Relaxed structures: TiCoSi

Superlattices of TiCoSi and NiCoSi were built with (010) interfaces. Each has n planes of Ti and then n of Ni, and n was varied. Indices refer to the conventional cell of the ordered crystal (Pnma). Each stands free: its atoms and lattice relaxed, so the two kinds of layer share one in-plane lattice. The two pure crystals are given unstrained, in the same structure.

NiCoSi (Pnma), relaxed in PBEsol (VASP):
{"group": "Pnma", "cell": {"a": 4.853, "b": 3.69, "c": 6.987}, "sites": [["Co", "4c", 0.1746, 0.25, 0.4348], ["Ni", "4c", 0.0392, 0.25, 0.7855], ["Si", "4c", 0.2093, 0.25, 0.1072]]}
